Relaxed structures: Nd2O2Te

Films of Nd2O2Te with (101) faces were cut to different thicknesses. Each has the bulk's composition, and bare surfaces. The in-plane lattice was held at the bulk's, and all atoms relaxed.

Nd2O2Te (I4/mmm), spin-polarized, relaxed in PBEsol (VASP):
{"group": "I4/mmm", "cell": {"a": 3.96, "c": 12.615}, "sites": [["Nd", "4e", 0, 0, 0.3417], ["O", "4d", 0, 0.5, 0.25], ["Te", "2a", 0, 0, 0]]}

The (101) surface of Nd2O2Te (I4/mmm), 3.8 Å film, spin-polarized, relaxed in PBEsol (VASP):
5
Lattice="3.9598 0 0 -1.9799 6.6101 0 0 0 15.5765" pbc="T T F"
O 1.98 4.533 6.778
Nd 0 5.576 6.938
Te 0 1.186 7.788
Nd 1.98 3.406 8.639
O 0 4.45 8.799
